Relaxed structures: In2TeS

A uniaxial stress strained In2TeS along [001]. Positive strain is tensile. Indices refer to the conventional cell of the ordered crystal (Pmn21). The atoms and the rest of the lattice relaxed, so that the only stress is the imposed one.

In2TeS (Pmn21), relaxed in r2SCAN (our DFT code):
{"group": "Pmn2_1", "cell": {"a": 4.211, "b": 5.167, "c": 11.049}, "sites": [["In", "2a", 0, 0.6074, 0.8867], ["In", "2a", 0, 0.8193, 0.1229], ["S", "2a", 0, 0.6731, 0.3412], ["Te", "2a", 0, 0.8142, 0.6492]]}

In2TeS (Pmn21), -1% uniaxial strain along [001], relaxed in r2SCAN (our DFT code):
{"group": "Pmn2_1", "cell": {"a": 4.207, "b": 5.252, "c": 10.938}, "sites": [["In", "2a", 0, 0.6075, 0.8867], ["In", "2a", 0, 0.8216, 0.1231], ["S", "2a", 0, 0.6679, 0.3412], ["Te", "2a", 0, 0.8185, 0.649]]}

In2TeS (Pmn21), -1% uniaxial strain along [001], relaxed in PBEsol (our DFT code) (doubtful: it relaxed to a cell whose proportions differ from the given one's by over 8%):
{"group": "Pmn2_1", "cell": {"a": 4.191, "b": 4.785, "c": 10.98}, "sites": [["In", "2a", 0, 0.5995, 0.8861], ["In", "2a", 0, 0.8176, 0.1228], ["S", "2a", 0, 0.7153, 0.3486], ["Te", "2a", 0, 0.778, 0.6425]]}

In2TeS (Pmn21), -1% uniaxial strain along [001], relaxed in LDA (CP2K) (doubtful: it relaxed to a cell whose proportions differ from the given one's by over 8%):
{"group": "Pmn2_1", "cell": {"a": 4.165, "b": 4.727, "c": 10.929}, "sites": [["In", "2a", 0, 0.6031, 0.8859], ["In", "2a", 0, 0.8146, 0.123], ["S", "2a", 0, 0.7156, 0.349], ["Te", "2a", 0, 0.7788, 0.6421]]}

In2TeS (Pmn21), +1% uniaxial strain along [001], relaxed in r2SCAN (our DFT code):
{"group": "Pmn2_1", "cell": {"a": 4.216, "b": 5.093, "c": 11.159}, "sites": [["In", "2a", 0, 0.6075, 0.8866], ["In", "2a", 0, 0.8165, 0.1227], ["S", "2a", 0, 0.6771, 0.3411], ["Te", "2a", 0, 0.8111, 0.6496]]}

In2TeS (Pmn21), +1% uniaxial strain along [001], relaxed in PBEsol (our DFT code) (doubtful: it relaxed to a cell whose proportions differ from the given one's by over 8%):
{"group": "Pmn2_1", "cell": {"a": 4.196, "b": 4.659, "c": 11.202}, "sites": [["In", "2a", 0, 0.6042, 0.8853], ["In", "2a", 0, 0.8048, 0.1233], ["S", "2a", 0, 0.7208, 0.3482], ["Te", "2a", 0, 0.7755, 0.6433]]}

In2TeS (Pmn21), +1% uniaxial strain along [001], relaxed in LDA (CP2K) (doubtful: it relaxed to a cell whose proportions differ from the given one's by over 8%):
{"group": "Pmn2_1", "cell": {"a": 4.17, "b": 4.597, "c": 11.15}, "sites": [["In", "2a", 0, 0.6084, 0.8851], ["In", "2a", 0, 0.8006, 0.1235], ["S", "2a", 0, 0.7217, 0.3487], ["Te", "2a", 0, 0.7758, 0.6428]]}

In2TeS (Pmn21), +2% uniaxial strain along [001], relaxed in r2SCAN (our DFT code):
{"group": "Pmn2_1", "cell": {"a": 4.219, "b": 5.026, "c": 11.27}, "sites": [["In", "2a", 0, 0.6082, 0.8865], ["In", "2a", 0, 0.8131, 0.1226], ["S", "2a", 0, 0.6803, 0.3409], ["Te", "2a", 0, 0.8088, 0.65]]}

In2TeS (Pmn21), +2% uniaxial strain along [001], relaxed in PBEsol (our DFT code) (doubtful: it relaxed to a cell whose proportions differ from the given one's by over 8%):
{"group": "Pmn2_1", "cell": {"a": 4.196, "b": 4.606, "c": 11.313}, "sites": [["In", "2a", 0, 0.6066, 0.885], ["In", "2a", 0, 0.7976, 0.1234], ["S", "2a", 0, 0.7229, 0.3477], ["Te", "2a", 0, 0.7751, 0.6439]]}

In2TeS (Pmn21), +2% uniaxial strain along [001], relaxed in LDA (CP2K) (doubtful: it relaxed to a cell whose proportions differ from the given one's by over 8%):
{"group": "Pmn2_1", "cell": {"a": 4.169, "b": 4.543, "c": 11.261}, "sites": [["In", "2a", 0, 0.6111, 0.8847], ["In", "2a", 0, 0.7929, 0.1236], ["S", "2a", 0, 0.724, 0.3484], ["Te", "2a", 0, 0.7753, 0.6433]]}

In2TeS (Pmn21), +2% uniaxial strain along [001], other dimensions held, relaxed in r2SCAN (our DFT code):
{"group": "Pmn2_1", "cell": {"a": 4.212, "b": 5.168, "c": 11.27}, "sites": [["In", "2a", 0, 0.6115, 0.8864], ["In", "2a", 0, 0.8131, 0.123], ["S", "2a", 0, 0.6674, 0.3392], ["Te", "2a", 0, 0.8199, 0.6514]]}

In2TeS (Pmn21), +2% uniaxial strain along [001], other dimensions held, relaxed in PBEsol (our DFT code) (doubtful: it relaxed to a cell whose proportions differ from the given one's by over 8%):
{"group": "Pmn2_1", "cell": {"a": 4.194, "b": 4.719, "c": 11.313}, "sites": [["In", "2a", 0, 0.6054, 0.8854], ["In", "2a", 0, 0.8034, 0.1231], ["S", "2a", 0, 0.7133, 0.3463], ["Te", "2a", 0, 0.782, 0.6452]]}

In2TeS (Pmn21), +2% uniaxial strain along [001], other dimensions held, relaxed in LDA (CP2K) (doubtful: it relaxed to a cell whose proportions differ from the given one's by over 8%):
{"group": "Pmn2_1", "cell": {"a": 4.168, "b": 4.658, "c": 11.261}, "sites": [["In", "2a", 0, 0.6094, 0.8852], ["In", "2a", 0, 0.8003, 0.1232], ["S", "2a", 0, 0.7144, 0.347], ["Te", "2a", 0, 0.782, 0.6445]]}
